Orthorhombic ZrTiNi6 from first principles

ZrTiNi6 was built from TiNi3 (I4/mmm) by replacing 50% of the Ti by Zr in an ordered pattern.

We optimised the atoms and lattice with plane-wave r2SCAN, keeping the symmetry. For comparison we relaxed it with the hybrid HSE06, PBEsol and the hybrid HISS+SOC.

Computing times, on virtual CPUs of a shared Intel Xeon server
Method | k-points | One run
r2SCAN | 9×9×7 | 2.4 min on 1 CPU
PBEsol | 9×9×7 | 84 s on 1 CPU
r2SCAN+rVV10 | 9×9×7 | 64 s on 1 CPU
HSE06 | 7×7×6 | 85 s on 6 CPUs
HISS+SOC | 7×7×6 | 4.1 min on 16 CPUs
One run is the wall time to compute the 8-atom cell from scratch, at fixed geometry with those k-points, plus any analysis of its bands, orbitals and charges, which differs between methods.

The properties listed below are for a state with no moment on Ni. HSE06 tends to make a metal's bands too wide and its moments too large, so a GGA is often nearer to measurement. HISS+SOC tends to make a metal's bands too wide and its moments too large, so a GGA is often nearer to measurement. HISS is a doubly range-separated hybrid on PBE, with exact exchange only at middle range. The density of states is a broadened average over interpolated bands, and can be 20% or more from the value at the Fermi level itself.

Property | r2SCAN | HSE06 | PBEsol | HISS+SOC
Formation energy (eV/atom) | −0.366 | −0.351 | −0.418 | n/a
Volume per atom (Å³) | 12.18 | 12.12 | 12.02 | 11.98
Bulk modulus (GPa) | n/a | n/a | 199 | n/a
Density of states within 0.4 eV of E_F (states/eV per atom) | 0.88 | 0.44 | 0.95 | 0.36
Shear modulus (GPa) | n/a | n/a | 82 | n/a
Debye temperature from elasticity (K) | n/a | n/a | 452 | n/a

It has no band gap in r2SCAN, and the states at the Fermi level are mainly Ni d. It has none in HSE06 or HISS+SOC either. The force field EAM disagrees on the shear modulus, giving 47 GPa.

At 0 K, r2SCAN finds no imaginary vibration at the zone centre. Its r2SCAN energy of mixing from TiNi3 and ZrNi3 in the I4/mmm structure is +15 meV/atom.

data_ZrTiNi6
_symmetry_space_group_name_H-M 'Cmmm'
_symmetry_Int_Tables_number 65
_cell_length_a 5.14
_cell_length_b 7.343
_cell_length_c 5.164
_cell_angle_alpha 90
_cell_angle_beta 90
_cell_angle_gamma 90
loop_
_atom_site_label
_atom_site_fract_x
_atom_site_fract_y
_atom_site_fract_z
Zr1 0 0 0
Ti1 0 0.5 0.5
Ni1 0 0.5 0
Ni2 0 0 0.5
Ni3 0.25 0.25 0.2604